Relaxed structures: YAuS2

In YAuS2, every S atom was replaced by Se or Te. Each began in the structure of YAuS2, and the atoms and the lattice relaxed within its symmetry.

YAuS2 (R-3m), relaxed in r2SCAN (VASP):
{"group": "R-3m", "cell": {"a": 4.097, "c": 22.032}, "sites": [["Au", "3b", 0, 0, 0.5], ["S", "6c", 0, 0, 0.3964], ["Y", "3a", 0, 0, 0]]}

YAuS2 (R-3m), relaxed in WC (GPAW):
{"group": "R-3m", "cell": {"a": 4.052, "c": 21.98}, "sites": [["Au", "3b", 0, 0, 0.5], ["S", "6c", 0, 0, 0.3959], ["Y", "3a", 0, 0, 0]]}

YAuS2 (R-3m), relaxed in LDA (SIESTA):
{"group": "R-3m", "cell": {"a": 3.96, "c": 21.957}, "sites": [["Au", "3b", 0, 0, 0.5], ["S", "6c", 0, 0, 0.3966], ["Y", "3a", 0, 0, 0]]}

YAuSe2 (R-3m), relaxed in PBEsol (VASP):
{"group": "R-3m", "cell": {"a": 4.209, "c": 23.108}, "sites": [["Au", "3b", 0, 0, 0.5], ["Se", "6c", 0, 0, 0.3967], ["Y", "3a", 0, 0, 0]]}

YAuSe2 (R-3m), relaxed in WC (GPAW):
{"group": "R-3m", "cell": {"a": 4.204, "c": 23.206}, "sites": [["Au", "3b", 0, 0, 0.5], ["Se", "6c", 0, 0, 0.3964], ["Y", "3a", 0, 0, 0]]}

YAuSe2 (R-3m), relaxed in LDA (SIESTA):
{"group": "R-3m", "cell": {"a": 4.086, "c": 23.335}, "sites": [["Au", "3b", 0, 0, 0.5], ["Se", "6c", 0, 0, 0.3971], ["Y", "3a", 0, 0, 0]]}

YAuTe2 (R-3m), relaxed in PBEsol (VASP) (doubtful: two programs disagree under PBEsol):
{"group": "R-3m", "cell": {"a": 4.461, "c": 25.069}, "sites": [["Au", "3b", 0, 0, 0.5], ["Te", "6c", 0, 0, 0.3984], ["Y", "3a", 0, 0, 0]]}

YAuTe2 (R-3m), relaxed in WC (GPAW):
{"group": "R-3m", "cell": {"a": 4.457, "c": 25.106}, "sites": [["Au", "3b", 0, 0, 0.5], ["Te", "6c", 0, 0, 0.3982], ["Y", "3a", 0, 0, 0]]}

YAuTe2 (R-3m), relaxed in LDA (SIESTA):
{"group": "R-3m", "cell": {"a": 4.295, "c": 25.419}, "sites": [["Au", "3b", 0, 0, 0.5], ["Te", "6c", 0, 0, 0.3992], ["Y", "3a", 0, 0, 0]]}

YAuSe2 (R-3m), held on the lattice of YAuS2, relaxed in r2SCAN (VASP):
{"group": "R-3m", "cell": {"a": 4.097, "c": 22.033}, "sites": [["Au", "3b", 0, 0, 0.5], ["Se", "6c", 0, 0, 0.3955], ["Y", "3a", 0, 0, 0]]}

YAuSe2 (R-3m), held on the lattice of YAuS2, relaxed in PBEsol (VASP):
{"group": "R-3m", "cell": {"a": 4.058, "c": 21.85}, "sites": [["Au", "3b", 0, 0, 0.5], ["Se", "6c", 0, 0, 0.3952], ["Y", "3a", 0, 0, 0]]}

YAuSe2 (R-3m), held on the lattice of YAuS2, relaxed in WC (GPAW):
{"group": "R-3m", "cell": {"a": 4.052, "c": 21.98}, "sites": [["Au", "3b", 0, 0, 0.5], ["Se", "6c", 0, 0, 0.3951], ["Y", "3a", 0, 0, 0]]}

YAuSe2 (R-3m), held on the lattice of YAuS2, relaxed in LDA (SIESTA):
{"group": "R-3m", "cell": {"a": 3.96, "c": 21.957}, "sites": [["Au", "3b", 0, 0, 0.5], ["Se", "6c", 0, 0, 0.3955], ["Y", "3a", 0, 0, 0]]}
